Relaxed structures: Ni3Sn4

A uniaxial stress strained Ni3Sn4 along [100]. Positive strain is tensile. The atoms and the rest of the lattice relaxed, so that the only stress is the imposed one.

Ni3Sn4 (C2/m), relaxed in r2SCAN:
{"group": "C2/m", "cell": {"a": 12.178, "b": 4.059, "c": 5.203, "beta": 105.15}, "sites": [["Ni", "2a", 0, 0, 0], ["Ni", "4i", 0.2154, 0, 0.336], ["Sn", "4i", 0.0726, 0.5, 0.314], ["Sn", "4i", 0.1722, 0, 0.8124]]}

Ni3Sn4 (C2/m), -1.2% uniaxial strain along [100], relaxed in r2SCAN:
{"group": "C2/m", "cell": {"a": 12.037, "b": 4.075, "c": 5.216, "beta": 105.2}, "sites": [["Ni", "2a", 0, 0, 0], ["Ni", "4i", 0.2153, 0, 0.3358], ["Sn", "4i", 0.072, 0.5, 0.313], ["Sn", "4i", 0.1726, 0, 0.8117]]}

Ni3Sn4 (C2/m), -1.2% uniaxial strain along [100], relaxed in PBEsol:
{"group": "C2/m", "cell": {"a": 11.97, "b": 4.051, "c": 5.202, "beta": 105.41}, "sites": [["Ni", "2a", 0, 0, 0], ["Ni", "4i", 0.2157, 0, 0.3356], ["Sn", "4i", 0.0718, 0.5, 0.312], ["Sn", "4i", 0.1717, 0, 0.8102]]}

Ni3Sn4 (C2/m), -2.4% uniaxial strain along [100], relaxed in r2SCAN:
{"group": "C2/m", "cell": {"a": 11.891, "b": 4.091, "c": 5.231, "beta": 105.25}, "sites": [["Ni", "2a", 0, 0, 0], ["Ni", "4i", 0.2152, 0, 0.3357], ["Sn", "4i", 0.0713, 0.5, 0.3119], ["Sn", "4i", 0.1731, 0, 0.8108]]}

Ni3Sn4 (C2/m), -2.4% uniaxial strain along [100], relaxed in PBEsol:
{"group": "C2/m", "cell": {"a": 11.824, "b": 4.069, "c": 5.219, "beta": 105.48}, "sites": [["Ni", "2a", 0, 0, 0], ["Ni", "4i", 0.2155, 0, 0.3356], ["Sn", "4i", 0.071, 0.5, 0.3109], ["Sn", "4i", 0.1722, 0, 0.8093]]}

Ni3Sn4 (C2/m), -3.6% uniaxial strain along [100], relaxed in r2SCAN:
{"group": "C2/m", "cell": {"a": 11.745, "b": 4.108, "c": 5.251, "beta": 105.27}, "sites": [["Ni", "2a", 0, 0, 0], ["Ni", "4i", 0.215, 0, 0.3358], ["Sn", "4i", 0.0705, 0.5, 0.3106], ["Sn", "4i", 0.1737, 0, 0.81]]}

Ni3Sn4 (C2/m), -3.6% uniaxial strain along [100], relaxed in PBEsol:
{"group": "C2/m", "cell": {"a": 11.679, "b": 4.086, "c": 5.239, "beta": 105.51}, "sites": [["Ni", "2a", 0, 0, 0], ["Ni", "4i", 0.2153, 0, 0.3357], ["Sn", "4i", 0.0701, 0.5, 0.3096], ["Sn", "4i", 0.1729, 0, 0.8085]]}

Ni3Sn4 (C2/m), -3.6% uniaxial strain along [100], other dimensions held, relaxed in r2SCAN:
{"group": "C2/m", "cell": {"a": 11.745, "b": 4.059, "c": 5.188, "beta": 104.61}, "sites": [["Ni", "2a", 0, 0, 0], ["Ni", "4i", 0.2149, 0, 0.3358], ["Sn", "4i", 0.0706, 0.5, 0.3107], ["Sn", "4i", 0.1733, 0, 0.8104]]}

Ni3Sn4 (C2/m), -3.6% uniaxial strain along [100], other dimensions held, relaxed in PBEsol:
{"group": "C2/m", "cell": {"a": 11.679, "b": 4.034, "c": 5.174, "beta": 104.82}, "sites": [["Ni", "2a", 0, 0, 0], ["Ni", "4i", 0.2152, 0, 0.3357], ["Sn", "4i", 0.0703, 0.5, 0.3099], ["Sn", "4i", 0.1726, 0, 0.8091]]}
